Magnetic moments of Cs2KNi2F9 (P63/mmc)

The starting structure is that of Cs3Al2F9 (P63/mmc), with Al replaced by Ni, and the Cs on one of its sites replaced by K.

Method
VASP relaxed the atoms and the lattice in PBE+U, with PBE PAW potentials (F, K_sv, Ni_pv, Cs_sv), a 520 eV cutoff, Gaussian smearing of 0.05 eV, U = 6.2 eV on Ni d and 4×4×2 k-points along the computed cell's own vectors. r2SCAN was run once at that geometry, with no U, from the same starting spins. The spins are collinear and spin–orbit coupling is left out, so no moment has an orbital part. An atom's moment is the part within a sphere round it, so the atoms' moments needn't add up to the cell's. In a test, such moments on V to Ni lay typically 0.2 to 0.4 μB from measured ordered moments. In a test, a search of spin orders like the one below ended with antiparallel spins for three in four known antiferromagnets, and with parallel ones for seven in eight ferromagnets.

Computing times, on virtual CPUs of a shared Intel Xeon server
Method | k-points | Work | Runs | Total CPU time
PBE+U (VASP) | 4×4×2 | 1 cell of 28 atoms, relaxed | 12 | 10 h
r2SCAN (VASP) | 4×4×2 | 1 cell of 28 atoms, fixed geometry | 1 | 2.8 h
A total includes any relaxation, mostly from another method's geometry, and further runs for band edges, spin states, other properties or references, whose cells and meshes can differ.

The PBE+U formation energy is against the pure elements, each relaxed by the same method but with no U on Ni. It includes the fitted corrections of Wang et al. (2021) that the Materials Project uses: −0.462 eV for each F and −2.541 eV for each Ni. In a test on known compounds, such values lay typically 0.05 eV per atom from measured enthalpies, and over 0.18 in one case of ten. It doesn't show whether the crystal is stable against other compounds.

Structure
The crystal is hexagonal (P63/mmc). Its 28-atom cell in fractional coordinates:
a, b, c = 6.161, 6.161, 15.171 Å; α, β, γ = 90°, 90°, 120°
F 0.1375 0.2751 0.25
F 0.8625 0.1375 0.75
F 0.7249 0.8625 0.25
F 0.8625 0.7249 0.75
F 0.1375 0.8625 0.25
F 0.2751 0.1375 0.75
F 0.3071 0.1536 0.1012
F 0.1536 0.3071 0.6012
F 0.8464 0.1536 0.1012
F 0.6929 0.8464 0.6012
F 0.8464 0.6929 0.1012
F 0.1536 0.8464 0.6012
F 0.8464 0.6929 0.3988
F 0.6929 0.8464 0.8988
F 0.8464 0.1536 0.3988
F 0.1536 0.3071 0.8988
F 0.3071 0.1536 0.3988
F 0.1536 0.8464 0.8988
K 0.3333 0.6667 0.75
K 0.6667 0.3333 0.25
Ni 0 0 0.1578
Ni 0 0 0.6578
Ni 0 0 0.3422
Ni 0 0 0.8422
Cs 0.3333 0.6667 0.4324
Cs 0.6667 0.3333 0.9324
Cs 0.3333 0.6667 0.0676
Cs 0.6667 0.3333 0.5676

Spin moments in μB, in the same order of atoms:
PBE+U: 0.14 0.14 0.14 0.14 0.14 0.14 0.14 0.14 0.14 0.14 0.14 0.14 0.14 0.14 0.14 0.14 0.14 0.14 0.00 0.00 2.29 2.29 2.29 2.29 0.00 0.00 0.00 0.00
r2SCAN: 0.16 0.16 0.16 0.16 0.16 0.16 0.17 0.17 0.17 0.17 0.17 0.17 0.17 0.17 0.17 0.17 0.17 0.17 0.00 0.00 2.16 2.16 2.16 2.16 0.00 0.00 0.00 0.00

Results
Net spin moment of the 28-atom cell: PBE+U gives 12.00 μB, r2SCAN gives 12.00 μB
Formation energy: PBE+U gives −2.475 eV/atom
Volume: PBE+U gives 17.81 Å³ per atom

In PBE+U the state given has parallel spins, and a gap at the computed k-points. Its spins started with sizes of 3 μB on Ni. The crystal was first relaxed from a start with parallel spins, and two other patterns of signs were then tried at that geometry. The first state is the one given. The nearest other had antiparallel spins that cancel, and lay within 1 meV per atom of Ni of it, above or below. So small a difference leaves the true order open. The relaxation kept the symmetry of the atoms and their starting spins. Any distortions of under 0.02 Å were then averaged out.